Relaxed structures: CuCNS

In CuCNS, one Cu atom in 8 was replaced by Nb, Hf or Re. All runs used one cell of 32 atoms, in which the atoms and the lattice relaxed.

Nb substituting for Cu in CuCNS (R3m), 1 in 8, relaxed in HSE06 (VASP):
{"group": "R3m", "cell": {"a": 7.827, "c": 32.816}, "sites": [["C", "3a", 0, 0, 0.089], ["C", "3a", 0, 0, 0.5957], ["C", "9b", 0.1668, 0.3335, 0.429], ["C", "9b", 0.1823, 0.3645, 0.9263], ["Cu", "3a", 0, 0, 0.5013], ["Cu", "9b", 0.0006, 0.5003, 0.0018], ["Cu", "9b", 0.1727, 0.3455, 0.8321], ["N", "3a", 0, 0, 0.0532], ["N", "3a", 0, 0, 0.5603], ["N", "9b", 0.1675, 0.3349, 0.3936], ["N", "9b", 0.1777, 0.3553, 0.891], ["Nb", "3a", 0, 0, 0.991], ["S", "3a", 0, 0, 0.1395], ["S", "3a", 0, 0, 0.6462], ["S", "9b", 0.167, 0.3339, 0.4793], ["S", "9b", 0.1747, 0.3493, 0.9779]]}

Nb substituting for Cu in CuCNS (R3m), 1 in 8, relaxed in PBEsol (VASP):
{"group": "R3m", "cell": {"a": 7.579, "c": 32.593}, "sites": [["C", "3a", 0, 0, 0.4044], ["C", "3a", 0, 0, 0.9123], ["C", "9b", 0.0013, 0.5007, 0.9041], ["C", "9b", 0.0442, 0.5221, 0.4073], ["Cu", "3a", 0, 0, 0.4979], ["Cu", "9b", 0.0009, 0.5005, 0.9973], ["Cu", "9b", 0.0132, 0.5066, 0.5003], ["N", "3a", 0, 0, 0.4405], ["N", "3a", 0, 0, 0.949], ["N", "9b", 0.0043, 0.5021, 0.9401], ["N", "9b", 0.0252, 0.5126, 0.4432], ["Nb", "3a", 0, 0, 0.0104], ["S", "3a", 0, 0, 0.3534], ["S", "3a", 0, 0, 0.8614], ["S", "9b", 0.0007, 0.5004, 0.8533], ["S", "9b", 0.0217, 0.5108, 0.3548]]}

Nb substituting for Cu in CuCNS (R3m), 1 in 8, relaxed in r2SCAN (VASP):
{"group": "R3m", "cell": {"a": 7.641, "c": 32.746}, "sites": [["C", "3a", 0, 0, 0.4043], ["C", "3a", 0, 0, 0.9115], ["C", "9b", 0.0009, 0.5004, 0.9043], ["C", "9b", 0.042, 0.521, 0.4074], ["Cu", "3a", 0, 0, 0.4978], ["Cu", "9b", 0.0124, 0.5062, 0.5005], ["Cu", "9b", 0.1669, 0.3338, 0.3308], ["N", "3a", 0, 0, 0.44], ["N", "3a", 0, 0, 0.9477], ["N", "9b", 0.0035, 0.5018, 0.94], ["N", "9b", 0.0236, 0.5118, 0.443], ["Nb", "3a", 0, 0, 0.0098], ["S", "3a", 0, 0, 0.3537], ["S", "3a", 0, 0, 0.861], ["S", "9b", 0.0005, 0.5002, 0.8538], ["S", "9b", 0.0208, 0.5104, 0.3552]]}

Hf substituting for Cu in CuCNS (R3m), 1 in 8, spin-polarized, relaxed in HSE06 (VASP):
{"group": "R3m", "cell": {"a": 7.778, "c": 33.357}, "sites": [["C", "3a", 0, 0, 0.4076], ["C", "3a", 0, 0, 0.8983], ["C", "9b", 0.0014, 0.5007, 0.9073], ["C", "9b", 0.0099, 0.5049, 0.4081], ["Cu", "3a", 0, 0, 0.5006], ["Cu", "9b", 0.0017, 0.5009, 0], ["Cu", "9b", 0.1725, 0.3449, 0.8337], ["Hf", "3a", 0, 0, 0.9952], ["N", "3a", 0, 0, 0.4424], ["N", "3a", 0, 0, 0.9336], ["N", "9b", 0.0037, 0.5018, 0.9422], ["N", "9b", 0.173, 0.3459, 0.776], ["S", "3a", 0, 0, 0.3577], ["S", "3a", 0, 0, 0.8494], ["S", "9b", 0.0102, 0.5051, 0.3571], ["S", "9b", 0.1671, 0.3343, 0.191]]}

Hf substituting for Cu in CuCNS (R3m), 1 in 8, spin-polarized, relaxed in PBEsol (VASP):
{"group": "R3m", "cell": {"a": 7.544, "c": 33.134}, "sites": [["C", "3a", 0, 0, 0.4072], ["C", "3a", 0, 0, 0.9006], ["C", "9b", 0.0011, 0.5006, 0.9067], ["C", "9b", 0.0281, 0.514, 0.4087], ["Cu", "3a", 0, 0, 0.4993], ["Cu", "9b", 0.0037, 0.5018, 0.9986], ["Cu", "9b", 0.171, 0.342, 0.8331], ["Hf", "3a", 0, 0, 0.9976], ["N", "3a", 0, 0, 0.4427], ["N", "3a", 0, 0, 0.9367], ["N", "9b", 0.0048, 0.5024, 0.9422], ["N", "9b", 0.17, 0.3401, 0.7769], ["S", "3a", 0, 0, 0.3569], ["S", "3a", 0, 0, 0.8512], ["S", "9b", 0.02, 0.51, 0.3568], ["S", "9b", 0.1673, 0.3345, 0.1899]]}

Hf substituting for Cu in CuCNS (R3m), 1 in 8, spin-polarized, relaxed in r2SCAN (VASP):
{"group": "R3m", "cell": {"a": 7.6, "c": 33.281}, "sites": [["C", "3a", 0, 0, 0.0999], ["C", "3a", 0, 0, 0.5928], ["C", "9b", 0.1679, 0.3357, 0.4264], ["C", "9b", 0.1824, 0.3647, 0.9244], ["Cu", "3a", 0, 0, 0.5007], ["Cu", "9b", 0.0109, 0.5055, 0.5002], ["Cu", "9b", 0.1675, 0.3351, 0.3345], ["Hf", "3a", 0, 0, 0.0028], ["N", "3a", 0, 0, 0.0642], ["N", "3a", 0, 0, 0.5576], ["N", "9b", 0.0069, 0.5034, 0.5567], ["N", "9b", 0.17, 0.3401, 0.3913], ["S", "3a", 0, 0, 0.1489], ["S", "3a", 0, 0, 0.6427], ["S", "9b", 0.0013, 0.5007, 0.1429], ["S", "9b", 0.175, 0.3501, 0.9766]]}

Re substituting for Cu in CuCNS (R3m), 1 in 8, relaxed in HSE06 (VASP):
{"group": "R3m", "cell": {"a": 7.635, "c": 33.284}, "sites": [["C", "3a", 0, 0, 0.4082], ["C", "3a", 0, 0, 0.8979], ["C", "9b", 0.0002, 0.5001, 0.9084], ["C", "9b", 0.1736, 0.3472, 0.7404], ["Cu", "3a", 0, 0, 0.5009], ["Cu", "9b", 0.1707, 0.3414, 0.3349], ["Cu", "9b", 0.1737, 0.3474, 0.8329], ["N", "3a", 0, 0, 0.4431], ["N", "3a", 0, 0, 0.933], ["N", "9b", 0.1667, 0.3334, 0.2766], ["N", "9b", 0.1774, 0.3548, 0.7752], ["Re", "3a", 0, 0, 0.9932], ["S", "3a", 0, 0, 0.3585], ["S", "3a", 0, 0, 0.8488], ["S", "9b", 0.1673, 0.3346, 0.1919], ["S", "9b", 0.1784, 0.3569, 0.6888]]}

Re substituting for Cu in CuCNS (R3m), 1 in 8, relaxed in PBEsol (VASP):
{"group": "R3m", "cell": {"a": 7.417, "c": 33.082}, "sites": [["C", "3a", 0, 0, 0.4079], ["C", "3a", 0, 0, 0.8995], ["C", "9b", 0.0008, 0.5004, 0.908], ["C", "9b", 0.0026, 0.5013, 0.4075], ["Cu", "3a", 0, 0, 0.4999], ["Cu", "9b", 0.1696, 0.3391, 0.3336], ["Cu", "9b", 0.1725, 0.345, 0.8324], ["N", "3a", 0, 0, 0.4435], ["N", "3a", 0, 0, 0.9354], ["N", "9b", 0.0022, 0.5011, 0.9436], ["N", "9b", 0.175, 0.3499, 0.7762], ["Re", "3a", 0, 0, 0.9944], ["S", "3a", 0, 0, 0.3578], ["S", "3a", 0, 0, 0.8501], ["S", "9b", 0.1673, 0.3346, 0.1912], ["S", "9b", 0.1733, 0.3467, 0.6883]]}

Re substituting for Cu in CuCNS (R3m), 1 in 8, relaxed in r2SCAN (VASP):
{"group": "R3m", "cell": {"a": 7.466, "c": 33.226}, "sites": [["C", "3a", 0, 0, 0.4083], ["C", "3a", 0, 0, 0.8986], ["C", "9b", 0.0016, 0.5008, 0.9083], ["C", "9b", 0.1675, 0.335, 0.7407], ["Cu", "3a", 0, 0, 0.5002], ["Cu", "9b", 0.1702, 0.3404, 0.334], ["Cu", "9b", 0.1735, 0.347, 0.8323], ["N", "3a", 0, 0, 0.4435], ["N", "3a", 0, 0, 0.9341], ["N", "9b", 0.0031, 0.5015, 0.9435], ["N", "9b", 0.1761, 0.3522, 0.7757], ["Re", "3a", 0, 0, 0.9938], ["S", "3a", 0, 0, 0.3585], ["S", "3a", 0, 0, 0.8495], ["S", "9b", 0.1673, 0.3345, 0.1917], ["S", "9b", 0.1746, 0.3491, 0.6885]]}
